Relaxed structures: In2Ga5P3Sb4

In In2Ga5P3Sb4, one Ga atom in 15 (site 3 of 5) was replaced by Mg, Si or Zn. All runs used one cell of 42 atoms, in which the atoms and the lattice relaxed.

In2Ga5P3Sb4 (P1), relaxed in r2SCAN:
42
Lattice="-0.0043 -7.3198 -0.0003 -6.3353 3.6562 0.0009 0.0045 2.4391 -24.1406" pbc="T T T"
P -6.335 -1.225 -21.817
P -2.11 -1.222 -21.817
P -4.22 2.436 -21.817
In -2.112 -3.662 -20.998
In -4.223 -0.003 -20.998
In 0.002 -0.001 -20.998
P -2.112 -3.662 -18.432
P -4.222 -0.004 -18.431
P 0.003 -0.001 -18.432
In -4.225 -2.443 -17.602
In 0 -2.441 -17.602
In -2.11 1.218 -17.602
Sb -4.225 -2.443 -14.761
Sb 0 -2.441 -14.761
Sb -2.11 1.218 -14.761
Ga -0.003 -4.881 -13.822
Ga -2.113 -1.222 -13.822
Ga -4.223 2.437 -13.821
Sb -0.001 -4.881 -11.176
Sb -2.112 -1.222 -11.176
Sb -4.222 2.436 -11.175
Ga -2.115 -3.662 -10.232
Ga -4.226 -0.003 -10.232
Ga -0.001 -0.001 -10.233
Sb -2.113 -3.661 -7.591
Sb -4.223 -0.003 -7.59
Sb -6.333 3.656 -7.59
Ga -4.227 -2.442 -6.64
Ga -0.002 -2.44 -6.641
Ga -2.113 1.219 -6.64
Sb -4.223 -2.442 -4.007
Sb -6.334 1.216 -4.006
Sb -2.109 1.219 -4.007
Ga -0.003 -4.879 -3.053
Ga -2.113 -1.221 -3.053
Ga -4.224 2.438 -3.052
P -6.337 -1.223 -0.698
P -2.112 -1.221 -0.699
P -4.222 2.438 -0.698
Ga -2.114 -3.661 -0.048
Ga -4.224 -0.002 -0.047
Ga -6.335 3.657 -0.047

In2Ga5P3Sb4 (P1), relaxed in PBEsol:
42
Lattice="-0.0024 -7.2874 -0.0001 -6.31 3.6416 0.0005 0.0023 2.4287 -24.0565" pbc="T T T"
P 0 -4.859 -21.737
P -2.103 -1.216 -21.737
P -4.205 2.427 -21.737
In -2.104 -3.645 -20.922
In -4.206 -0.002 -20.922
In 0.001 -0.001 -20.922
P -2.104 -3.645 -18.368
P -4.206 -0.002 -18.368
P 0.001 -0.001 -18.368
In -4.207 -2.431 -17.545
In 0 -2.43 -17.545
In -2.102 1.213 -17.545
Sb -4.207 -2.431 -14.72
Sb 0 -2.43 -14.721
Sb -2.102 1.213 -14.72
Ga -0.002 -4.859 -13.78
Ga -2.104 -1.216 -13.779
Ga -4.207 2.427 -13.779
Sb -0.001 -4.859 -11.144
Sb -2.103 -1.216 -11.144
Sb -4.206 2.427 -11.144
Ga -2.105 -3.645 -10.198
Ga -4.208 -0.002 -10.198
Ga 0 -0.001 -10.198
Sb -2.104 -3.644 -7.567
Sb -4.206 -0.001 -7.566
Sb -6.309 3.642 -7.566
Ga -4.209 -2.431 -6.614
Ga -0.001 -2.429 -6.615
Ga -2.104 1.214 -6.614
Sb -4.207 -2.43 -3.99
Sb -6.309 1.213 -3.99
Sb -2.102 1.215 -3.99
Ga -0.002 -4.858 -3.035
Ga -2.104 -1.215 -3.035
Ga -4.207 2.428 -3.035
P -0.001 -4.858 -0.686
P -2.104 -1.215 -0.685
P -4.206 2.429 -0.685
Ga -2.105 -3.644 -0.046
Ga -4.207 -0.001 -0.046
Ga 0 0.001 -0.046

In2Ga5P3Sb4 (P1), relaxed in HSE06:
42
Lattice="-0.0035 -7.3214 0.0001 -6.338 3.6577 0.0005 0.0034 2.4408 -24.1453" pbc="T T T"
P 0 -4.88 -21.8
P -2.112 -1.221 -21.8
P -4.223 2.439 -21.799
In -2.114 -3.661 -20.978
In -4.225 -0.001 -20.977
In 0.001 0.001 -20.978
P -2.113 -3.661 -18.421
P -4.225 -0.002 -18.421
P 0.002 0 -18.421
In -4.227 -2.442 -17.586
In 0 -2.44 -17.586
In -2.112 1.22 -17.586
Sb -4.226 -2.442 -14.76
Sb 0 -2.44 -14.76
Sb -2.111 1.219 -14.76
Ga -0.002 -4.88 -13.823
Ga -2.114 -1.221 -13.823
Ga -4.225 2.439 -13.822
Sb -6.338 -1.223 -11.177
Sb -2.112 -1.221 -11.178
Sb -4.224 2.438 -11.177
Ga -2.115 -3.661 -10.245
Ga -4.226 -0.002 -10.245
Ga 0 0 -10.245
Sb -2.114 -3.662 -7.598
Sb -4.225 -0.002 -7.598
Sb 0.001 0 -7.598
Ga -4.229 -2.442 -6.668
Ga -0.002 -2.44 -6.669
Ga -2.114 1.219 -6.669
Sb -4.225 -2.443 -4.022
Sb -6.337 1.217 -4.022
Sb -2.11 1.219 -4.022
Ga -0.002 -4.881 -3.09
Ga -2.114 -1.221 -3.09
Ga -4.225 2.438 -3.09
P -6.339 -1.223 -0.714
P -2.113 -1.221 -0.715
P -4.225 2.438 -0.715
Ga -2.115 -3.662 -0.022
Ga -4.226 -0.002 -0.022
Ga 0 0 -0.023

Mg substituting for Ga (site 3 of 5) in In2Ga5P3Sb4 (P1), 1 in 15, relaxed in r2SCAN:
42
Lattice="-0.0004 -7.3073 -0.0008 -6.3281 3.6532 0.0005 0.0006 2.4331 -24.3468" pbc="T T T"
Ga 0 -4.874 -24.339
Ga -2.108 -1.219 -24.339
Ga -4.22 2.435 -24.338
P 0 -4.878 -21.974
P -2.104 -1.218 -21.974
P -4.224 2.436 -21.973
In -2.111 -3.657 -21.152
In -4.217 -0.003 -21.152
In 0 0 -21.138
P -2.111 -3.657 -18.589
P -4.216 -0.004 -18.589
P 0 0 -18.578
In 0 -2.44 -17.757
In -4.217 -2.437 -17.742
In -2.11 1.216 -17.742
Sb -4.218 -2.438 -14.905
Sb 0 -2.44 -14.927
Sb -2.109 1.216 -14.905
Ga 0 -4.867 -13.954
Ga -2.102 -1.225 -13.955
Ga -4.226 2.429 -13.954
Sb 0 -4.851 -11.32
Sb -2.089 -1.232 -11.321
Sb -4.238 2.422 -11.32
Ga -2.139 -3.673 -10.345
Ga -4.189 -0.02 -10.345
Ga 0 0.031 -10.345
Sb -2.149 -3.677 -7.728
Sb -4.178 -0.024 -7.728
Sb 0 0.048 -7.727
Ga -4.218 -2.438 -6.778
Ga -2.11 1.216 -6.778
Mg 0 -2.437 -6.648
Sb -4.219 -2.436 -4.081
Sb -2.11 1.218 -4.081
Sb 0 -2.435 -3.927
Ga -0.001 -4.883 -3.032
Ga -2.12 -1.212 -3.031
Ga -4.209 2.441 -3.03
P 0 -4.89 -0.672
P -2.127 -1.207 -0.67
P -4.202 2.447 -0.67

Mg substituting for Ga (site 3 of 5) in In2Ga5P3Sb4 (P1), 1 in 15, relaxed in PBEsol:
42
Lattice="-0.0014 -7.2745 -0.0016 -6.2997 3.636 0.0014 0.0028 2.4194 -24.2818" pbc="T T T"
P 0.001 -4.859 -21.918
P -2.092 -1.214 -21.916
P -4.204 2.422 -21.915
In -2.101 -3.643 -21.105
In -4.197 -0.006 -21.104
In 0.002 -0.002 -21.087
P -2.102 -3.643 -18.549
P -4.196 -0.007 -18.548
P 0.002 -0.001 -18.535
In -4.197 -2.429 -17.712
In 0.001 -2.432 -17.73
In -2.1 1.209 -17.711
Sb -4.198 -2.43 -14.884
Sb 0.001 -2.431 -14.91
Sb -2.099 1.207 -14.884
Ga 0 -4.847 -13.924
Ga -2.091 -1.223 -13.924
Ga -4.208 2.414 -13.923
Sb -6.298 -1.194 -11.298
Sb -2.077 -1.23 -11.3
Sb -4.219 2.407 -11.299
Ga -2.13 -3.66 -10.319
Ga -4.167 -0.024 -10.318
Ga -6.298 3.665 -10.318
Sb -2.134 -3.658 -7.707
Sb -4.164 -0.022 -7.707
Sb -6.298 3.68 -7.706
Ga -4.199 -2.429 -6.749
Ga -2.101 1.209 -6.748
Mg 0 -2.425 -6.602
Sb -4.2 -2.426 -4.063
Sb -2.1 1.212 -4.062
Sb -0.001 -2.423 -3.894
Ga -0.002 -4.867 -2.999
Ga -2.116 -1.205 -2.995
Ga -4.186 2.432 -2.994
P -0.001 -4.868 -0.647
P -2.119 -1.199 -0.644
P -4.182 2.437 -0.643
Ga -2.097 -3.633 -0.001
Ga -4.205 0.004 0
Ga 0 -0.001 -0.001

Mg substituting for Ga (site 3 of 5) in In2Ga5P3Sb4 (P1), 1 in 15, relaxed in HSE06:
42
Lattice="0.0005 -7.314 -0.0002 -6.3327 3.6574 0 -0.0008 2.4374 -24.3585" pbc="T T T"
Ga -2.11 -1.218 -24.348
Ga -4.224 2.439 -24.348
Ga -0.001 2.437 -24.348
P 0 -4.88 -21.974
P -2.106 -1.217 -21.974
P -4.228 2.44 -21.974
In -2.112 -3.657 -21.158
In -4.221 0 -21.158
In -0.001 0.001 -21.145
P -2.113 -3.658 -18.595
P -4.22 -0.001 -18.595
P -0.001 0.002 -18.586
In -4.221 -2.437 -17.755
In 0 -2.44 -17.768
In -2.113 1.22 -17.755
Sb -4.222 -2.438 -14.921
Sb 0 -2.439 -14.941
Sb -2.112 1.219 -14.921
Ga 0 -4.87 -13.982
Ga -2.105 -1.223 -13.982
Ga -4.229 2.434 -13.981
Sb 0 -4.855 -11.337
Sb -2.091 -1.231 -11.336
Sb -4.242 2.427 -11.336
Ga -2.138 -3.673 -10.372
Ga -4.194 -0.016 -10.371
Ga 0 0.032 -10.37
Sb -2.154 -3.683 -7.747
Sb -4.179 -0.026 -7.747
Sb 0 0.049 -7.746
Ga -4.221 -2.438 -6.732
Ga -2.111 1.219 -6.732
Mg 0 -2.439 -6.621
Sb -4.221 -2.438 -4.058
Sb -2.111 1.219 -4.058
Sb 0 -2.438 -3.913
Ga 0.001 -4.883 -3.038
Ga -2.117 -1.214 -3.038
Ga -4.214 2.443 -3.038
P 0 -4.895 -0.669
P -2.127 -1.209 -0.668
P -4.205 2.448 -0.668

Si substituting for Ga (site 3 of 5) in In2Ga5P3Sb4 (P1), 1 in 15, relaxed in r2SCAN:
42
Lattice="0 -7.3207 -0.0101 -6.3687 3.6603 0.005 0 2.407 -24.1249" pbc="T T T"
P 0 -4.908 -21.815
P -2.123 -1.249 -21.81
P -4.245 2.412 -21.805
In -2.123 -3.693 -21.001
In -4.245 -0.033 -20.996
In 0 -0.034 -20.996
P -2.124 -3.691 -18.433
P -4.244 -0.031 -18.428
P 0 -0.031 -18.426
In -4.247 -2.477 -17.615
In 0 -2.479 -17.609
In -2.122 1.184 -17.61
Sb -4.248 -2.468 -14.764
Sb 0 -2.471 -14.756
Sb -2.121 1.192 -14.759
Ga 0 -4.918 -13.831
Ga -2.126 -1.253 -13.833
Ga -4.243 2.407 -13.828
Sb 0 -4.915 -11.166
Sb -2.131 -1.237 -11.17
Sb -4.237 2.423 -11.165
Ga -2.11 -3.677 -10.249
Ga 0 -0.05 -10.242
Ga -4.258 -0.017 -10.244
Sb -2.117 -3.649 -7.581
Sb -4.252 0.011 -7.576
Sb 0 -0.026 -7.572
Si 0 -2.452 -6.642
Ga -4.248 -2.448 -6.602
Ga -2.121 1.212 -6.597
Sb -4.245 -2.425 -3.982
Sb 0 -2.418 -4.018
Sb -2.124 1.236 -3.977
Ga 0 -4.873 -3.057
Ga -2.13 -1.203 -3.044
Ga -4.239 2.457 -3.039
P 0 -4.861 -0.707
P -2.111 -1.214 -0.696
P -4.257 2.446 -0.691
Ga -2.12 -3.655 -0.051
Ga -4.249 0.006 -0.046
Ga 0 0.002 -0.046

Si substituting for Ga (site 3 of 5) in In2Ga5P3Sb4 (P1), 1 in 15, relaxed in PBEsol:
42
Lattice="0 -7.2866 -0.0131 -6.3444 3.6433 0.0065 0 2.3856 -24.0342" pbc="T T T"
P 0 -4.896 -21.73
P -2.116 -1.254 -21.724
P -4.228 2.389 -21.717
In -2.115 -3.688 -20.922
In -4.229 -0.045 -20.915
In 0 -0.047 -20.917
P -2.116 -3.681 -18.365
P -4.229 -0.038 -18.359
P 0 -0.039 -18.359
In -4.231 -2.474 -17.556
In 0 -2.476 -17.548
In -2.114 1.169 -17.55
Sb -4.232 -2.46 -14.722
Sb 0 -2.463 -14.711
Sb -2.113 1.183 -14.716
Ga 0 -4.901 -13.788
Ga -2.119 -1.252 -13.789
Ga -4.226 2.391 -13.782
Sb 0 -4.896 -11.134
Sb -2.125 -1.233 -11.138
Sb -4.219 2.411 -11.131
Ga -2.101 -3.663 -10.216
Ga 0 -0.056 -10.207
Ga -4.244 -0.02 -10.209
Sb -2.107 -3.633 -7.558
Sb -4.237 0.01 -7.552
Sb 0 -0.028 -7.549
Ga -4.232 -2.44 -6.573
Si 0 -2.444 -6.615
Ga -2.112 1.203 -6.566
Sb -4.228 -2.413 -3.962
Sb 0 -2.405 -4.004
Sb -2.116 1.231 -3.955
Ga 0 -4.849 -3.04
Ga -2.121 -1.198 -3.025
Ga -4.223 2.445 -3.018
P 0 -4.839 -0.694
P -2.103 -1.21 -0.682
P -4.241 2.433 -0.675
Ga -2.113 -3.642 -0.052
Ga -4.231 0.002 -0.046
Ga 0 0 -0.045

Si substituting for Ga (site 3 of 5) in In2Ga5P3Sb4 (P1), 1 in 15, relaxed in HSE06:
42
Lattice="0 -7.3427 0.003 -6.3529 3.6714 -0.0015 0 2.4572 -24.1411" pbc="T T T"
P 0 -4.885 -21.804
P -2.118 -1.215 -21.806
P -4.235 2.456 -21.808
In -2.117 -3.661 -20.99
In -4.235 0.01 -20.991
In 0 0.011 -20.993
P -2.117 -3.664 -18.425
P -4.236 0.007 -18.427
P 0 0.007 -18.428
In -4.235 -2.44 -17.616
In 0 -2.438 -17.609
In -2.117 1.232 -17.617
Sb -4.235 -2.441 -14.771
Sb 0 -2.441 -14.762
Sb -2.118 1.23 -14.773
Ga 0 -4.89 -13.837
Ga -2.12 -1.215 -13.837
Ga -4.232 2.457 -13.839
Sb 0 -4.903 -11.171
Sb -2.129 -1.214 -11.171
Sb -4.224 2.458 -11.172
Ga -2.1 -3.656 -10.247
Ga -4.253 0.015 -10.248
Ga 0 -0.013 -10.25
Sb -2.092 -3.656 -7.576
Sb -4.261 0.015 -7.578
Sb 0 -0.027 -7.58
Ga -4.236 -2.445 -6.616
Si 0 -2.443 -6.649
Ga -2.117 1.226 -6.618
Sb 0 -2.452 -4.027
Sb -4.236 -2.449 -3.989
Sb -2.117 1.222 -3.99
Ga 0 -4.905 -3.053
Ga -2.124 -1.221 -3.056
Ga -4.228 2.45 -3.058
P 0 -4.884 -0.7
P -2.109 -1.23 -0.701
P -4.243 2.441 -0.703
Ga -2.117 -3.669 -0.039
Ga -4.236 0.002 -0.041
Ga 0 0 -0.041

Zn substituting for Ga (site 3 of 5) in In2Ga5P3Sb4 (P1), 1 in 15, relaxed in r2SCAN:
42
Lattice="0 -7.2879 -0.0032 -6.3124 3.644 0.0016 0 2.4188 -24.2315" pbc="T T T"
P 0 -4.867 -21.896
P -2.102 -1.221 -21.895
P -4.21 2.423 -21.893
In -2.105 -3.652 -21.066
In -4.208 -0.008 -21.065
In 0 -0.007 -21.06
P -2.105 -3.653 -18.503
P -4.208 -0.009 -18.502
P 0 -0.008 -18.499
In -4.208 -2.438 -17.657
In 0 -2.439 -17.662
In -2.105 1.206 -17.656
Sb -4.208 -2.439 -14.821
Sb 0 -2.439 -14.828
Sb -2.104 1.205 -14.819
Ga 0 -4.867 -13.858
Ga -2.102 -1.226 -13.858
Ga -4.211 2.418 -13.856
Sb 0 -4.856 -11.226
Sb -2.095 -1.228 -11.226
Sb -4.217 2.416 -11.225
Ga -2.118 -3.661 -10.24
Ga -4.194 -0.017 -10.238
Ga 0 0.005 -10.239
Sb -2.073 -3.627 -7.62
Sb -4.24 0.017 -7.618
Sb 0 -0.036 -7.618
Ga -4.208 -2.435 -6.73
Zn 0 -2.435 -6.666
Ga -2.105 1.209 -6.729
Sb -4.208 -2.427 -4.066
Sb 0 -2.426 -4.07
Sb -2.104 1.217 -4.064
Ga 0 -4.843 -3.072
Ga -2.09 -1.223 -3.069
Ga -4.222 2.421 -3.067
P 0 -4.859 -0.71
P -2.109 -1.207 -0.707
P -4.203 2.437 -0.706
Ga -2.103 -3.639 -0.029
Ga -4.209 0.004 -0.027
Ga 0 0.003 -0.027

Zn substituting for Ga (site 3 of 5) in In2Ga5P3Sb4 (P1), 1 in 15, relaxed in PBEsol:
42
Lattice="0 -7.2637 -0.0051 -6.2903 3.6318 0.0026 -0.0001 2.4041 -24.1033" pbc="T T T"
P 0 -4.857 -21.783
P -2.095 -1.223 -21.78
P -4.195 2.408 -21.778
In -2.097 -3.646 -20.964
In -4.193 -0.014 -20.962
In 0 -0.013 -20.957
P -2.098 -3.645 -18.41
P -4.193 -0.014 -18.408
P 0 -0.013 -18.404
In -4.193 -2.434 -17.578
In 0 -2.436 -17.582
In -2.097 1.197 -17.575
Sb -4.194 -2.434 -14.754
Sb 0 -2.435 -14.761
Sb -2.097 1.198 -14.752
Ga 0 -4.855 -13.794
Ga -2.095 -1.225 -13.792
Ga -4.196 2.406 -13.79
Sb 0 -4.842 -11.17
Sb -2.087 -1.228 -11.169
Sb -4.203 2.404 -11.166
Ga -2.112 -3.653 -10.184
Ga -4.179 -0.021 -10.182
Ga 0 0.003 -10.183
Sb -2.059 -3.613 -7.572
Sb -4.231 0.019 -7.569
Sb 0 -0.044 -7.569
Ga -4.193 -2.429 -6.689
Ga -2.097 1.203 -6.687
Zn 0 -2.428 -6.623
Sb -4.193 -2.421 -4.038
Sb 0 -2.419 -4.047
Sb -2.097 1.211 -4.036
Ga 0 -4.829 -3.045
Ga -2.083 -1.221 -3.04
Ga -4.208 2.411 -3.037
P 0 -4.842 -0.687
P -2.102 -1.203 -0.683
P -4.189 2.429 -0.681
Ga -2.095 -3.627 -0.042
Ga -4.195 0.005 -0.04
Ga 0 0.003 -0.04

Zn substituting for Ga (site 3 of 5) in In2Ga5P3Sb4 (P1), 1 in 15, relaxed in HSE06:
42
Lattice="0 -7.2982 -0.0001 -6.3198 3.6491 0 0 2.4325 -24.2516" pbc="T T T"
P 0 -4.867 -21.896
P -2.105 -1.216 -21.896
P -4.215 2.433 -21.896
In -2.107 -3.649 -21.072
In -4.213 0 -21.072
In 0 0.001 -21.068
P -2.107 -3.649 -18.512
P -4.213 0 -18.511
P 0 0.001 -18.509
In -4.213 -2.432 -17.672
In 0 -2.433 -17.676
In -2.107 1.217 -17.672
Sb -4.213 -2.433 -14.84
Sb 0 -2.433 -14.847
Sb -2.107 1.216 -14.84
Ga 0 -4.863 -13.89
Ga -2.105 -1.218 -13.89
Ga -4.215 2.431 -13.89
Sb 0 -4.856 -11.247
Sb -2.097 -1.222 -11.247
Sb -4.223 2.427 -11.247
Ga -2.12 -3.658 -10.276
Ga -4.2 -0.008 -10.276
Ga 0 0.015 -10.275
Sb -2.08 -3.634 -7.647
Sb -4.24 0.015 -7.647
Sb 0 -0.031 -7.647
Ga -4.213 -2.432 -6.705
Ga -2.107 1.217 -6.705
Zn 0 -2.432 -6.64
Sb -4.213 -2.433 -4.052
Sb -2.107 1.216 -4.052
Sb 0 -2.433 -4.047
Ga 0 -4.851 -3.069
Ga -2.094 -1.224 -3.068
Ga -4.226 2.425 -3.068
P 0 -4.872 -0.7
P -2.112 -1.213 -0.7
P -4.208 2.436 -0.7
Ga -2.106 -3.648 -0.018
Ga -4.214 0.001 -0.018
Ga 0 -0.001 -0.018
